Relaxed structures: LaH2

In LaH2, every La atom was replaced by Sc, Ti or Lu. Each began in the structure of LaH2, and the atoms and the lattice relaxed within its symmetry.

LuH2 (Fm-3m), relaxed in PBE+D3(BJ) (VASP):
{"group": "Fm-3m", "cell": {"a": 4.97}, "sites": [["H", "8c", 0.25, 0.25, 0.25], ["Lu", "4a", 0, 0, 0]]}

LuH2 (Fm-3m), held on the lattice of LaH2, relaxed in r2SCAN (our DFT code):
{"group": "Fm-3m", "cell": {"a": 5.666}, "sites": [["H", "8c", 0.25, 0.25, 0.25], ["Lu", "4a", 0, 0, 0]]}
